Relaxed structures: GaIn2BN4

In GaIn2BN4, every N atom was replaced by P or Sb. Each began in the structure of GaIn2BN4, and the atoms and the lattice relaxed within its symmetry.

GaIn2BP4 (Pm), relaxed in PBE:
{"group": "Pm", "cell": {"a": 6.472, "b": 3.861, "c": 6.718, "beta": 90.11}, "sites": [["B", "1a", 0.994, 0, 0.8417], ["Ga", "1b", 0.9923, 0.5, 0.3278], ["In", "1a", 0.4914, 0, 0.1518], ["In", "1b", 0.493, 0.5, 0.6833], ["P", "1a", 0.0983, 0, 0.1279], ["P", "1a", 0.6873, 0, 0.8312], ["P", "1b", 0.0948, 0.5, 0.6975], ["P", "1b", 0.629, 0.5, 0.3388]]}
